Crystal record: Na2AgAuTe2 (Ama2)

Na2AgAuTe2 was modelled from Na2AgAuTe2 (P-6m2) by rearranging the Ag and Au atoms into a pattern of space group Ama2.

How was it computed?
Structure relaxed by r2SCAN in our DFT code. Also run on that structure: the hybrid HSE06 (our DFT code).

Computing times, on virtual CPUs of a shared AMD EPYC server
Method | k-points | One run
r2SCAN (our DFT code) | 4×4×4 | 4 min on 4 CPUs
r2SCAN (VASP) | 4×4×4 | not given
r2SCAN+SOC (our DFT code) | 4×4×4 | 4 min on 12 CPUs
v2-sregTM (VASP) | 4×4×4 | not given
HSE06 (our DFT code) | 4×4×4 | 3 min on 16 CPUs
HSE03 (VASP) | 2×2×2 | not given
One run is the wall time to compute the 24-atom cell from scratch, at fixed geometry with those k-points, plus any analysis of its bands, orbitals and charges, which differs between methods.

A machine-learned potential finds that this structure, once disturbed, distorts and gains at least 13 meV per atom. Spin-orbit coupling is left out of the properties listed below, though the crystal holds Te.

What does the calculation predict?
Property | r2SCAN | HSE06
Band gap (eV) | 0.09 | 0.42
Formation energy (eV/atom) | −0.611 | n/a
Volume per atom (Å³) | 26.59 | n/a
Harmonic-mean electron mass (m_e) | n/a | 0.046

The r2SCAN gap is so narrow that the bands may be crossed or inverted.

What is known of its stability?
At 0 K, the machine-learned potential PET-OMat-S finds it unstable, with imaginary vibration at the zone centre (down to 26i cm⁻¹). In r2SCAN another ordering, of space group P-6m2, lies 4 meV/atom lower.

Where are the atoms?
{"space_group": "Ama2 (No. 40)", "abc_angstrom": [8.329, 16.296, 9.404], "angles": [90, 90, 90], "sites": [["Na", "4a", 0, 0, 0.009], ["Na", "8c", 0.5049, 0.2471, 0.2504], ["Na", "4a", 0, 0, 0.4926], ["Ag", "4b", 0.25, 0.4173, 0.2494], ["Ag", "4b", 0.25, 0.1671, 0.9996], ["Au", "4b", 0.25, 0.1676, 0.4997], ["Au", "4b", 0.75, 0.0826, 0.2488], ["Te", "4b", 0.25, 0.0839, 0.7492], ["Te", "4b", 0.75, 0.1666, 0.0004], ["Te", "4b", 0.75, 0.166, 0.4992], ["Te", "4b", 0.25, 0.0836, 0.2514]]}